Monoclinic Nb2Mo2Se3S3 from first principles

This crystal was built from NbMoSe3 (P21/m) by replacing 50% of the Se by S in an ordered pattern.

r2SCAN: meta-GGA DFT (VASP), gave the structure
PBE: plane-wave DFT (GPAW), relaxed for itself
PET-OMat-S: machine-learned potential, relaxed for itself

Computing times, on virtual CPUs of a shared server
Method | k-points | One run
r2SCAN (VASP) | 5×10×4 | not given
r2SCAN (GPAW) | 5×10×4 | 6.4 min on 8 CPUs
PBE (GPAW) | 5×10×4 | 3.1 min on 6 CPUs
LAK (VASP) | 5×10×4 | not given
PET-OMat-S | n/a | under 1 s on 1 CPU
One run is the wall time to compute the 10-atom cell from scratch, at fixed geometry with those k-points, plus any analysis of its bands, orbitals and charges, which differs between methods.

The density of states is a broadened average over interpolated bands, and can be 20% or more from the value at the Fermi level itself. The formation energy's elemental references include the S8 molecule.

The crystal is monoclinic (Pm). Its primitive cell in JSON:
{"lattice_angstrom": [[6.4135, 0.0, -0.005], [0.0, 3.3453, 0.0], [-2.3394, 0.0, 8.7143]], "species": ["Se", "Se", "Se", "S", "S", "S", "Nb", "Nb", "Mo", "Mo"], "fractional": [[0.9826, 0.75, 0.1686], [0.5168, 0.75, 0.7905], [0.7105, 0.75, 0.5125], [0.0425, 0.25, 0.8374], [0.4969, 0.25, 0.1951], [0.2528, 0.25, 0.4917], [0.3208, 0.75, 0.0041], [0.6893, 0.25, 0.9974], [0.1038, 0.75, 0.6224], [0.884, 0.25, 0.3803]]}

Property | Method and value
Formation energy (eV/atom) | r2SCAN gives −0.912, PBE gives −0.798, PET-OMat-S gives −0.763
Volume per atom (Å³) | r2SCAN gives 18.69, PBE gives 18.66, PET-OMat-S gives 18.84
Bulk modulus (GPa) | PET-OMat-S gives 73
Density of states within 0.4 eV of E_F (states/eV per atom) | r2SCAN gives 0.37, PBE gives 0.44

It has no band gap in r2SCAN, and the states at the Fermi level are mainly Nb d and Mo d.

At 0 K, PET-OMat-S finds it unstable, with imaginary vibration in a supercell of 80 atoms (down to 59i cm⁻¹). Its r2SCAN energy of mixing from NbMoSe3 and NbMoS3 in the P21/m structure is +13 meV/atom.